Tetragonal RbCsMgCl4 from first principles

This crystal was built from RbKMgCl4 (I4mm) by replacing K by Cs.

Method
Our DFT code relaxed the cell in r2SCAN, with our DFT code's soft PAW datasets, plane waves to 500 eV, Gaussian smearing of 0.02 eV. That geometry also served for the hybrid HSE06 (our DFT code). A copy was also relaxed with PBEsol (our DFT code) and the machine-learned potential PET-OMat-S.

Computing times, on virtual CPUs of a shared AMD EPYC server
Method | k-points | One run
r2SCAN (our DFT code) | 5×5×5 | 41 s on 1 CPU
PBEsol (our DFT code) | 5×5×5 | 22 s on 1 CPU
rSCAN (GPAW) | 5×5×5 | not given
OFR2 (VASP) | 5×5×5 | not given
DD-r2SCANH (our DFT code) | 3×3×3 | 66 s on 1 CPU
HSE06 (our DFT code) | 3×3×3 | 40 s on 1 CPU
HSE06+BSE (VASP) | 4×4×4 | not given
PET-OMat-S | n/a | under 1 s on 1 CPU
One run is the wall time to compute the 7-atom cell from scratch, at fixed geometry with those k-points, plus any analysis of its bands, orbitals and charges, which differs between methods. One run of DD-r2SCANH (our DFT code) leaves out the run for its permittivity. Semilocal runs correct the energies, forces and stresses of HSE06 (our DFT code) for a coarse k-mesh, and a single run's time leaves them out. The time of a method with +BSE in its name includes its semilocal bands and screening, but not the run whose gap it borrows.

The HSE06 k-mesh is coarse, which can put its gap about 0.05 eV off.

Structure
data_RbCsMgCl4
_symmetry_space_group_name_H-M 'I4mm'
_symmetry_Int_Tables_number 107
_cell_length_a 5.052
_cell_length_b 5.052
_cell_length_c 16.636
_cell_angle_alpha 90
_cell_angle_beta 90
_cell_angle_gamma 90
loop_
_atom_site_label
_atom_site_fract_x
_atom_site_fract_y
_atom_site_fract_z
Mg1 0 0 0.3568
Cl1 0 0 0.5067
Cl2 0 0 0.2054
Cl3 0 0.5 0.3592
Cs1 0 0 0.7113
Rb1 0 0 0.9975

Mg has 6 Cl at 2.49 to 2.53 Å.

Stability
At 0 K, r2SCAN finds no imaginary vibration at the zone centre.

Properties
Property | r2SCAN | HSE06 | PBEsol | PET-OMat-S
Band gap (eV) | 5.62 | 6.22 | 4.86 | n/a
Formation energy (eV/atom) | −2.259 | n/a | −2.024 | −2.109
Volume per atom (Å³) | 30.32 | n/a | 29.46 | 31.41
Mean static permittivity | 6.7 | n/a | 7.6 | n/a
Bulk modulus (GPa) | n/a | n/a | 21 | 18
Harmonic-mean electron mass (m_e) | 0.413 | 0.399 | 0.392 | n/a
Long-wavelength refractive index | 1.59 | n/a | 1.65 | n/a
Shear modulus (GPa) | n/a | n/a | 10 | 9

In r2SCAN the gap is indirect; the valence edge is mainly Cl p. The hybrid DD-r2SCANH in our DFT code disagrees on the band gap, giving 8.39 eV. Excitons were added by the Bethe-Salpeter equation (HSE06+BSE, in VASP), on r2SCAN bands moved rigidly to the gap of HSE06. In tests, such excitons' binding energies lay 10 to 90% above those of published calculations. The ions are held still. In a polar crystal their screening weakens the real binding, at times severalfold if it is well under 1 eV. The equation's k-mesh and limited bands can put its refractive index 5% off, or 10% near the absorption edge. HSE06's gap is often 1 to 3 eV too narrow in a wide-gap crystal, and about 1 eV in a thin film, which puts the excitons too low by as much, and an index up to 15% too high. In HSE06+BSE, the lowest direct exciton's binding energy is 1.10 eV, the lowest bright exciton's energy is 5.31 eV and the mean refractive index at 589 nm is 1.77. The binding energy counts from the smallest direct gap, and that exciton is bright.